Relaxed structures: PuOsB2

In PuOsB2, one Pu atom in 8 was replaced by Ta or W. All runs used one cell of 32 atoms, in which the atoms and the lattice relaxed.

PuOsB2 (Pnma), spin-polarized, relaxed in PBEsol:
{"group": "Pnma", "cell": {"a": 5.655, "b": 5.32, "c": 6.393}, "sites": [["B", "8d", 0.1372, 0.5831, 0.9631], ["Os", "4c", 0.1866, 0.25, 0.1849], ["Pu", "4c", 0.0012, 0.25, 0.6669]]}

Ta substituting for Pu in PuOsB2 (Pnma), 1 in 8, spin-polarized, relaxed in PBEsol:
32
Lattice="-5.643 5.2959 0.0311 5.643 5.2959 -0.0311 0.0345 -5.2959 -6.3508" pbc="T T T"
B 0.813 -2.199 -6.123
B -4.83 -0.449 -6.092
B 0.819 -0.408 -6.09
B 0.819 3.055 -6.09
Pu -2.833 1.324 -5.273
Pu 2.923 1.324 -5.318
Os -1.002 -1.305 -5.16
Os -1.002 3.953 -5.16
Os 1.789 -1.309 -4.343
Os 1.789 3.957 -4.343
Ta 0.047 1.324 -4.249
Pu 0.014 6.62 -4.235
B -2.004 -0.434 -3.412
B -2.004 3.082 -3.412
B 3.612 3.082 -3.423
B -2.031 4.862 -3.392
B 1.991 0.437 -2.988
B 1.991 2.211 -2.988
B 2.069 5.738 -2.95
B -3.574 2.205 -2.919
Pu 0.006 -1.342 -2.104
Os -1.704 1.324 -2.078
Pu 0.006 3.99 -2.104
Os -1.805 6.62 -1.981
Os 1.033 1.324 -1.224
Os 1.072 6.62 -1.155
Pu 2.814 3.977 -1.081
Pu -2.829 3.966 -1.05
B -0.766 2.217 -0.252
B 4.877 5.727 -0.283
B -0.773 5.75 -0.171
B -0.773 7.489 -0.171

W substituting for Pu in PuOsB2 (Pnma), 1 in 8, spin-polarized, relaxed in PBEsol:
32
Lattice="-5.6472 5.2859 0.0355 5.6472 5.2859 -0.0355 0.0396 -5.2859 -6.3433" pbc="T T T"
B 0.821 -2.199 -6.097
B -4.826 -0.444 -6.061
B 0.818 -0.393 -6.078
B 0.818 3.036 -6.078
Pu 2.933 1.321 -5.291
Pu -2.785 1.321 -5.23
Os -1.004 -1.301 -5.139
Os -1.004 3.944 -5.139
W 0.177 1.321 -4.519
Os 1.793 -1.305 -4.329
Os 1.793 3.948 -4.329
Pu 0.006 6.607 -4.225
B -2.021 -0.433 -3.388
B -2.021 3.076 -3.388
B 3.606 3.072 -3.412
B -2.042 4.857 -3.376
B 1.965 0.439 -2.972
B 1.965 2.204 -2.972
B 2.062 5.723 -2.952
B -3.585 2.205 -2.917
Pu 0.001 -1.304 -2.117
Pu 0.001 3.947 -2.117
Os -1.738 1.321 -2.04
Os -1.804 6.607 -1.968
Os 1.056 1.321 -1.18
Os 1.072 6.607 -1.168
Pu 2.822 3.973 -1.068
Pu -2.825 3.956 -1.033
B 4.885 5.713 -0.278
B -0.762 2.216 -0.243
B -0.773 5.728 -0.194
B -0.773 7.487 -0.194
